Orthorhombic CrTeMoO9 from first principles

This crystal was modelled from W2MoO9 (Cmmm; itself made from WO3 by substitution) by replacing 50% of the W by Te in an ordered pattern, then replacing W by Cr.

Structure relaxed by PBE in the program VASP. Relaxed separately: the machine-learned potential MACE-MPA-0.

Computing times, on virtual CPUs of a shared server
Method | k-points | One run
PBE (VASP) | 6×6×8 | 2.2 min on 8 CPUs
MACE-MPA-0 | n/a | under 1 s on 1 CPU
One run is the wall time to compute the 12-atom cell from scratch, at fixed geometry with those k-points, plus any analysis of its bands, orbitals and charges, which differs between methods.

A machine-learned potential finds that this structure, once disturbed, distorts and gains at least 84 meV per atom. The properties listed below are for a state with no moment on Cr. Spin-orbit coupling is left out of the properties listed below, though the crystal holds Te.

Orthorhombic, Amm2 (No. 38), with a = 3.656 Å, b = 5.495 Å, c = 16.499 Å
O 4d (0, 0.236, 0.2455), 4d (0, 0.238, 0.4120), 2b (1/2, 0, 0.8031), 4d (0, 0.251, 0.0861), 2b (1/2, 0, 0.4964), 2b (1/2, 0, 0.1646)
Mo 2a (0, 0, 0.5199)
Te 2a (0, 0, 0.8456)
Cr 2a (0, 0, 0.1833)

At 0 K, MACE-MPA-0 finds it unstable, with imaginary vibration at the zone centre (down to 432i cm⁻¹).

Property | Method and value
Band gap (eV) | PBE gives 0.16
Formation energy (eV/atom) | PBE gives −1.256
Volume per atom (Å³) | PBE gives 13.81, MACE-MPA-0 gives 13.81

Local-orbital PBE in the program CP2K has no result, as its relaxation didn't settle in 14 steps.